Relaxed structures: Ti2AlSn

In Ti2AlSn, every Al atom was replaced by Si, Zn or Ga. Each began in the structure of Ti2AlSn, and the atoms and the lattice relaxed within its symmetry.

Ti2AlSn (I-4m2), relaxed in PBEsol (our DFT code):
{"group": "I-4m2", "cell": {"a": 3.938, "c": 8.936}, "sites": [["Al", "2b", 0, 0, 0.5], ["Sn", "2c", 0, 0.5, 0.25], ["Ti", "2a", 0, 0, 0], ["Ti", "2d", 0, 0.5, 0.75]]}

Ti2AlSn (I-4m2), relaxed in LDA (GPAW):
{"group": "I-4m2", "cell": {"a": 3.896, "c": 8.85}, "sites": [["Al", "2b", 0, 0, 0.5], ["Sn", "2c", 0, 0.5, 0.25], ["Ti", "2a", 0, 0, 0], ["Ti", "2d", 0, 0.5, 0.75]]}

Ti2AlSn (I-4m2), relaxed in optPBE-vdW (VASP):
{"group": "I-4m2", "cell": {"a": 3.989, "c": 9.073}, "sites": [["Al", "2b", 0, 0, 0.5], ["Sn", "2c", 0, 0.5, 0.25], ["Ti", "2a", 0, 0, 0], ["Ti", "2d", 0, 0.5, 0.75]]}

Ti2AlSn (I-4m2), relaxed in HSE06 (our DFT code):
{"group": "I-4m2", "cell": {"a": 3.958, "c": 8.927}, "sites": [["Al", "2b", 0, 0, 0.5], ["Sn", "2c", 0, 0.5, 0.25], ["Ti", "2a", 0, 0, 0], ["Ti", "2d", 0, 0.5, 0.75]]}

Ti2SiSn (I-4m2), relaxed in PBEsol (our DFT code):
{"group": "I-4m2", "cell": {"a": 3.869, "c": 8.831}, "sites": [["Si", "2b", 0, 0, 0.5], ["Sn", "2c", 0, 0.5, 0.25], ["Ti", "2a", 0, 0, 0], ["Ti", "2d", 0, 0.5, 0.75]]}

Ti2SiSn (I-4m2), relaxed in LDA (GPAW):
{"group": "I-4m2", "cell": {"a": 3.832, "c": 8.755}, "sites": [["Si", "2b", 0, 0, 0.5], ["Sn", "2c", 0, 0.5, 0.25], ["Ti", "2a", 0, 0, 0], ["Ti", "2d", 0, 0.5, 0.75]]}

Ti2SiSn (I-4m2), relaxed in optPBE-vdW (VASP):
{"group": "I-4m2", "cell": {"a": 3.924, "c": 8.995}, "sites": [["Si", "2b", 0, 0, 0.5], ["Sn", "2c", 0, 0.5, 0.25], ["Ti", "2a", 0, 0, 0], ["Ti", "2d", 0, 0.5, 0.75]]}

Ti2SiSn (I-4m2), relaxed in HSE06 (our DFT code):
{"group": "I-4m2", "cell": {"a": 3.886, "c": 8.821}, "sites": [["Si", "2b", 0, 0, 0.5], ["Sn", "2c", 0, 0.5, 0.25], ["Ti", "2a", 0, 0, 0], ["Ti", "2d", 0, 0.5, 0.75]]}

Ti2ZnSn (I-4m2), relaxed in PBEsol (our DFT code):
{"group": "I-4m2", "cell": {"a": 3.908, "c": 8.891}, "sites": [["Sn", "2c", 0, 0.5, 0.25], ["Ti", "2a", 0, 0, 0], ["Ti", "2d", 0, 0.5, 0.75], ["Zn", "2b", 0, 0, 0.5]]}

Ti2ZnSn (I-4m2), relaxed in LDA (GPAW):
{"group": "I-4m2", "cell": {"a": 3.862, "c": 8.781}, "sites": [["Sn", "2c", 0, 0.5, 0.25], ["Ti", "2a", 0, 0, 0], ["Ti", "2d", 0, 0.5, 0.75], ["Zn", "2b", 0, 0, 0.5]]}

Ti2ZnSn (I-4m2), relaxed in optPBE-vdW (VASP):
{"group": "I-4m2", "cell": {"a": 3.969, "c": 9.06}, "sites": [["Sn", "2c", 0, 0.5, 0.25], ["Ti", "2a", 0, 0, 0], ["Ti", "2d", 0, 0.5, 0.75], ["Zn", "2b", 0, 0, 0.5]]}

Ti2ZnSn (I-4m2), relaxed in HSE06 (our DFT code):
{"group": "I-4m2", "cell": {"a": 3.938, "c": 8.953}, "sites": [["Sn", "2c", 0, 0.5, 0.25], ["Ti", "2a", 0, 0, 0], ["Ti", "2d", 0, 0.5, 0.75], ["Zn", "2b", 0, 0, 0.5]]}

Ti2GaSn (I-4m2), relaxed in PBEsol (our DFT code):
{"group": "I-4m2", "cell": {"a": 3.908, "c": 8.978}, "sites": [["Ga", "2b", 0, 0, 0.5], ["Sn", "2c", 0, 0.5, 0.25], ["Ti", "2a", 0, 0, 0], ["Ti", "2d", 0, 0.5, 0.75]]}

Ti2GaSn (I-4m2), relaxed in LDA (GPAW):
{"group": "I-4m2", "cell": {"a": 3.866, "c": 8.892}, "sites": [["Ga", "2b", 0, 0, 0.5], ["Sn", "2c", 0, 0.5, 0.25], ["Ti", "2a", 0, 0, 0], ["Ti", "2d", 0, 0.5, 0.75]]}

Ti2GaSn (I-4m2), relaxed in optPBE-vdW (VASP):
{"group": "I-4m2", "cell": {"a": 3.966, "c": 9.14}, "sites": [["Ga", "2b", 0, 0, 0.5], ["Sn", "2c", 0, 0.5, 0.25], ["Ti", "2a", 0, 0, 0], ["Ti", "2d", 0, 0.5, 0.75]]}

Ti2GaSn (I-4m2), relaxed in HSE06 (our DFT code):
{"group": "I-4m2", "cell": {"a": 3.933, "c": 8.981}, "sites": [["Ga", "2b", 0, 0, 0.5], ["Sn", "2c", 0, 0.5, 0.25], ["Ti", "2a", 0, 0, 0], ["Ti", "2d", 0, 0.5, 0.75]]}

Ti2SiSn (I-4m2), held on the lattice of Ti2AlSn, relaxed in r2SCAN (our DFT code):
{"group": "I-4m2", "cell": {"a": 3.965, "c": 8.987}, "sites": [["Si", "2b", 0, 0, 0.5], ["Sn", "2c", 0, 0.5, 0.25], ["Ti", "2a", 0, 0, 0], ["Ti", "2d", 0, 0.5, 0.75]]}

Ti2SiSn (I-4m2), held on the lattice of Ti2AlSn, relaxed in PBEsol (our DFT code):
{"group": "I-4m2", "cell": {"a": 3.938, "c": 8.936}, "sites": [["Si", "2b", 0, 0, 0.5], ["Sn", "2c", 0, 0.5, 0.25], ["Ti", "2a", 0, 0, 0], ["Ti", "2d", 0, 0.5, 0.75]]}

Ti2SiSn (I-4m2), held on the lattice of Ti2AlSn, relaxed in LDA (GPAW):
{"group": "I-4m2", "cell": {"a": 3.896, "c": 8.851}, "sites": [["Si", "2b", 0, 0, 0.5], ["Sn", "2c", 0, 0.5, 0.25], ["Ti", "2a", 0, 0, 0], ["Ti", "2d", 0, 0.5, 0.75]]}

Ti2SiSn (I-4m2), held on the lattice of Ti2AlSn, relaxed in optPBE-vdW (VASP):
{"group": "I-4m2", "cell": {"a": 3.989, "c": 9.073}, "sites": [["Si", "2b", 0, 0, 0.5], ["Sn", "2c", 0, 0.5, 0.25], ["Ti", "2a", 0, 0, 0], ["Ti", "2d", 0, 0.5, 0.75]]}

Ti2SiSn (I-4m2), held on the lattice of Ti2AlSn, relaxed in HSE06 (our DFT code):
{"group": "I-4m2", "cell": {"a": 3.958, "c": 8.928}, "sites": [["Si", "2b", 0, 0, 0.5], ["Sn", "2c", 0, 0.5, 0.25], ["Ti", "2a", 0, 0, 0], ["Ti", "2d", 0, 0.5, 0.75]]}
